Relaxed structures: TiMnRhSn

In TiMnRhSn, a fraction x of the Rh atoms was replaced by Ir. Every composition used one cell of 12 atoms with 3 of these sites, and the atoms and the lattice relaxed.

TiMnRhSn (F-43m), relaxed in r2SCAN+rVV10 (our DFT code):
{"group": "F-43m", "cell": {"a": 6.155}, "sites": [["Mn", "4c", 0.25, 0.25, 0.25], ["Rh", "4d", 0.25, 0.25, 0.75], ["Sn", "4a", 0, 0, 0], ["Ti", "4b", 0, 0, 0.5]]}

TiMnRhSn (started in F-43m), relaxed in TM (VASP):
{"group": "Imm2", "cell": {"a": 4.356, "b": 4.357, "c": 6.166}, "sites": [["Mn", "2b", 0, 0.5, 0.2489], ["Rh", "2b", 0, 0.5, 0.7503], ["Sn", "2a", 0, 0, 0.5003], ["Ti", "2a", 0, 0, 0.0005]]}

TiMnRhSn (started in F-43m), relaxed in HISS+SOC (our DFT code):
{"group": "Imm2", "cell": {"a": 4.345, "b": 4.346, "c": 6.146}, "sites": [["Mn", "2b", 0, 0.5, 0.75], ["Rh", "2b", 0, 0.5, 0.25], ["Sn", "2a", 0, 0, 0.5], ["Ti", "2a", 0, 0, 0]]}

Ti3Mn3IrRh2Sn3 (Imm2), relaxed in PBEsol (our DFT code):
{"group": "Imm2", "cell": {"a": 4.345, "b": 13.037, "c": 6.145}, "sites": [["Ir", "2a", 0, 0, 0.2502], ["Mn", "2a", 0, 0, 0.7492], ["Mn", "4d", 0, 0.3345, 0.7503], ["Rh", "4d", 0, 0.333, 0.2499], ["Sn", "2b", 0, 0.5, 0.495], ["Sn", "4d", 0, 0.168, 0.5024], ["Ti", "2b", 0, 0.5, 0.9972], ["Ti", "4d", 0, 0.1659, 0.0015]]}

Ti3Mn3IrRh2Sn3 (Imm2), relaxed in r2SCAN+rVV10 (our DFT code):
{"group": "Imm2", "cell": {"a": 4.357, "b": 13.072, "c": 6.162}, "sites": [["Ir", "2a", 0, 0, 0.2502], ["Mn", "2a", 0, 0, 0.7493], ["Mn", "4d", 0, 0.3344, 0.7503], ["Rh", "4d", 0, 0.3331, 0.2499], ["Sn", "2b", 0, 0.5, 0.4953], ["Sn", "4d", 0, 0.168, 0.5023], ["Ti", "2b", 0, 0.5, 0.9974], ["Ti", "4d", 0, 0.166, 0.0014]]}

Ti3Mn3IrRh2Sn3 (Imm2), relaxed in HSE06 (our DFT code):
{"group": "Imm2", "cell": {"a": 4.361, "b": 13.081, "c": 6.168}, "sites": [["Ir", "2b", 0, 0.5, 0.75], ["Mn", "2b", 0, 0.5, 0.2508], ["Mn", "4d", 0, 0.1656, 0.2497], ["Rh", "4d", 0, 0.1669, 0.7499], ["Sn", "2a", 0, 0, 0.5048], ["Sn", "4d", 0, 0.332, 0.4976], ["Ti", "2a", 0, 0, 0.0027], ["Ti", "4d", 0, 0.334, 0.9986]]}

Ti3Mn3IrRh2Sn3 (Imm2), relaxed in HISS+SOC (our DFT code):
{"group": "Imm2", "cell": {"a": 4.351, "b": 13.052, "c": 6.154}, "sites": [["Ir", "2a", 0, 0, 0.2498], ["Mn", "2a", 0, 0, 0.7491], ["Mn", "4d", 0, 0.3344, 0.7504], ["Rh", "4d", 0, 0.3331, 0.2501], ["Sn", "2b", 0, 0.5, 0.4951], ["Sn", "4d", 0, 0.168, 0.5024], ["Ti", "2b", 0, 0.5, 0.9972], ["Ti", "4d", 0, 0.1659, 0.0015]]}

Ti3Mn3Ir2RhSn3 (Imm2), relaxed in r2SCAN (our DFT code):
{"group": "Imm2", "cell": {"a": 4.375, "b": 13.127, "c": 6.188}, "sites": [["Ir", "4d", 0, 0.1664, 0.2501], ["Mn", "2b", 0, 0.5, 0.7507], ["Mn", "4d", 0, 0.1677, 0.7496], ["Rh", "2b", 0, 0.5, 0.2497], ["Sn", "2a", 0, 0, 0.5047], ["Sn", "4d", 0, 0.3347, 0.4976], ["Ti", "2a", 0, 0, 0.003], ["Ti", "4d", 0, 0.3326, 0.9986]]}

Ti3Mn3Ir2RhSn3 (Imm2), relaxed in PBEsol (our DFT code):
{"group": "Imm2", "cell": {"a": 4.351, "b": 13.053, "c": 6.153}, "sites": [["Ir", "4d", 0, 0.1663, 0.2502], ["Mn", "2b", 0, 0.5, 0.7507], ["Mn", "4d", 0, 0.1678, 0.7496], ["Rh", "2b", 0, 0.5, 0.2496], ["Sn", "2a", 0, 0, 0.505], ["Sn", "4d", 0, 0.3348, 0.4975], ["Ti", "2a", 0, 0, 0.0031], ["Ti", "4d", 0, 0.3325, 0.9986]]}

Ti3Mn3Ir2RhSn3 (Imm2), relaxed in r2SCAN+rVV10 (our DFT code):
{"group": "Imm2", "cell": {"a": 4.362, "b": 13.088, "c": 6.169}, "sites": [["Ir", "4d", 0, 0.1664, 0.7499], ["Mn", "2b", 0, 0.5, 0.2493], ["Mn", "4d", 0, 0.1677, 0.2504], ["Rh", "2b", 0, 0.5, 0.7503], ["Sn", "2a", 0, 0, 0.4953], ["Sn", "4d", 0, 0.3347, 0.5024], ["Ti", "2a", 0, 0, 0.9972], ["Ti", "4d", 0, 0.3326, 0.0013]]}

Ti3Mn3Ir2RhSn3 (Imm2), relaxed in HSE06 (our DFT code):
{"group": "Imm2", "cell": {"a": 4.366, "b": 13.098, "c": 6.176}, "sites": [["Ir", "4d", 0, 0.1664, 0.25], ["Mn", "2b", 0, 0.5, 0.7508], ["Mn", "4d", 0, 0.1677, 0.7496], ["Rh", "2b", 0, 0.5, 0.25], ["Sn", "2a", 0, 0, 0.5048], ["Sn", "4d", 0, 0.3347, 0.4976], ["Ti", "2a", 0, 0, 0.0028], ["Ti", "4d", 0, 0.3326, 0.9986]]}

TiMnIrSn (F-43m), relaxed in r2SCAN+rVV10 (our DFT code):
{"group": "F-43m", "cell": {"a": 6.176}, "sites": [["Ir", "4d", 0.25, 0.25, 0.75], ["Mn", "4c", 0.25, 0.25, 0.25], ["Sn", "4b", 0, 0, 0.5], ["Ti", "4a", 0, 0, 0]]}

TiMnIrSn (started in F-43m), relaxed in TM (VASP):
{"group": "Imm2", "cell": {"a": 4.364, "b": 4.371, "c": 6.188}, "sites": [["Ir", "2b", 0, 0.5, 0.7499], ["Mn", "2b", 0, 0.5, 0.2503], ["Sn", "2a", 0, 0, 0.4999], ["Ti", "2a", 0, 0, 0.9998]]}

TiMnIrSn (F-43m), relaxed in HISS+SOC (our DFT code):
{"group": "F-43m", "cell": {"a": 6.169}, "sites": [["Ir", "4b", 0, 0, 0.5], ["Mn", "4a", 0, 0, 0], ["Sn", "4d", 0.25, 0.25, 0.75], ["Ti", "4c", 0.25, 0.25, 0.25]]}
